Computed properties of TiTa2Al4 (I4/mmm)

This crystal was built from ZrTa2Al4 (I4/mmm) by replacing Zr by Ti.

Structure relaxed by r2SCAN in our DFT code. Relaxed separately: the hybrid HSE06 (our DFT code), PBEsol (our DFT code) and the machine-learned potential SevenNet-0.

Computing times, on virtual CPUs of a shared AMD EPYC server
Method | k-points | One run
r2SCAN (our DFT code) | 9×9×9 | 42 s on 1 CPU
PBEsol (our DFT code) | 9×9×9 | 30 s on 1 CPU
r2SCAN+SOC (our DFT code) | 9×9×9 | 69 s on 1 CPU
MS-B86bl (VASP) | 9×9×9 | not given
HSE06 (our DFT code) | 7×7×7 | 28 s on 4 CPUs
SevenNet-0 | n/a | under 1 s on 1 CPU
One run is the wall time to compute the 7-atom cell from scratch, at fixed geometry with those k-points, plus any analysis of its bands, orbitals and charges, which differs between methods.

HSE06 tends to make a metal's bands too wide and its moments too large, so a GGA is often nearer to measurement. The density of states is a broadened average over interpolated bands, and can be 20% or more from the value at the Fermi level itself. A review of the runs doubts the density of states, as the average over energy may be far from the value at the Fermi level itself, and can even change the other way.

Property | r2SCAN | HSE06 | PBEsol | SevenNet-0
Formation energy (eV/atom) | −0.268 | −0.281 | −0.218 | −0.193
Volume per atom (Å³) | 16.97 | 16.94 | 16.81 | 17.61
Bulk modulus (GPa) | n/a | 141 | 138 | 120
Density of states at E_F (states/eV per atom) | 0.37 | 0.22 | 0.40 | n/a
Shear modulus (GPa) | n/a | 95 | 90 | 18
Debye temperature from elasticity (K) | n/a | 464 | 453 | 210
Highest phonon at Γ (cm⁻¹) | n/a | 450 | 442 | 368

It has no band gap in r2SCAN, and the states at the Fermi level are mainly Ti d and Ta d. It has none in HSE06 either.

At 0 K, r2SCAN finds no imaginary vibration in a supercell of 56 atoms, though SevenNet-0 finds it unstable, with imaginary vibration at the zone centre (down to 78i cm⁻¹).

The crystal is tetragonal (I4/mmm). Its primitive cell in extended XYZ format, in Å:
7
Lattice="-3.3181 3.3181 2.6972 3.3181 -3.3181 2.6972 3.3181 3.3181 -2.6972" pbc="T T T"
Al 1.998 1.998 0
Al 1.32 1.32 2.697
Al 1.32 -1.32 2.697
Al -1.32 1.32 2.697
Ti 0 0 0
Ta 0 3.318 1.349
Ta 3.318 0 1.349